Relaxed structures: VAu4

Shear strain was applied to VAu4 between [010] and [100]. The strain is the decrease of the right angle between them, in hundredths of a radian. Only the atoms relaxed in the strained cells.

VAu4 (C2/m), +1.2% shear strain between [010] and [100], spin-polarized, relaxed in r2SCAN:
{"group": "P-1", "cell": {"a": 3.992, "b": 5.015, "c": 5.021, "alpha": 81.01, "beta": 67.27, "gamma": 66.55}, "sites": [["Au", "2i", 0.2076, 0.1895, 0.3947], ["Au", "2i", 0.3953, 0.4018, 0.8064], ["V", "1a", 0, 0, 0]]}

VAu4 (C2/m), +1.2% shear strain between [010] and [100], spin-polarized, relaxed in PBEsol:
{"group": "P-1", "cell": {"a": 3.975, "b": 4.929, "c": 4.956, "alpha": 80.81, "beta": 66.36, "gamma": 66.91}, "sites": [["Au", "2i", 0.2045, 0.1918, 0.4], ["Au", "2i", 0.3957, 0.398, 0.8095], ["V", "1a", 0, 0, 0]]}

VAu4 (C2/m), +2.4% shear strain between [010] and [100], spin-polarized, relaxed in r2SCAN:
{"group": "P-1", "cell": {"a": 3.992, "b": 5.0, "c": 5.015, "alpha": 81.22, "beta": 66.55, "gamma": 67.85}, "sites": [["Au", "2i", 0.2073, 0.3947, 0.1895], ["Au", "2i", 0.3947, 0.8064, 0.4018], ["V", "1a", 0, 0, 0]]}

VAu4 (C2/m), +2.4% shear strain between [010] and [100], spin-polarized, relaxed in PBEsol:
{"group": "P-1", "cell": {"a": 3.975, "b": 4.907, "c": 4.956, "alpha": 81.03, "beta": 66.36, "gamma": 67.49}, "sites": [["Au", "2i", 0.205, 0.1918, 0.4], ["Au", "2i", 0.3951, 0.3981, 0.8095], ["V", "1a", 0, 0, 0]]}

VAu4 (C2/m), +2.4% shear strain between [010] and [100], spin-polarized, relaxed in HSE06:
{"group": "P-1", "cell": {"a": 3.985, "b": 5.026, "c": 5.046, "alpha": 80.67, "beta": 68.12, "gamma": 66.65}, "sites": [["Au", "2i", 0.2057, 0.192, 0.3955], ["Au", "2i", 0.3958, 0.401, 0.8053], ["V", "1a", 0, 0, 0]]}

VAu4 (C2/m), +3.6% shear strain between [010] and [100], spin-polarized, relaxed in r2SCAN:
{"group": "P-1", "cell": {"a": 3.992, "b": 4.978, "c": 5.015, "alpha": 81.44, "beta": 66.54, "gamma": 68.44}, "sites": [["Au", "2i", 0.207, 0.3948, 0.1895], ["Au", "2i", 0.3941, 0.8065, 0.4017], ["V", "1a", 0, 0, 0]]}

VAu4 (C2/m), +3.6% shear strain between [010] and [100], spin-polarized, relaxed in PBEsol:
{"group": "P-1", "cell": {"a": 3.975, "b": 4.886, "c": 4.956, "alpha": 81.24, "beta": 66.36, "gamma": 68.07}, "sites": [["Au", "2i", 0.2054, 0.1918, 0.3999], ["Au", "2i", 0.3945, 0.3981, 0.8095], ["V", "1a", 0, 0, 0]]}

VAu4 (C2/m), +3.6% shear strain between [010] and [100], spin-polarized, relaxed in HSE06:
{"group": "P-1", "cell": {"a": 3.986, "b": 5.024, "c": 5.026, "alpha": 80.89, "beta": 66.66, "gamma": 68.71}, "sites": [["Au", "2i", 0.2054, 0.3955, 0.192], ["Au", "2i", 0.3953, 0.8053, 0.4009], ["V", "1a", 0, 0, 0]]}
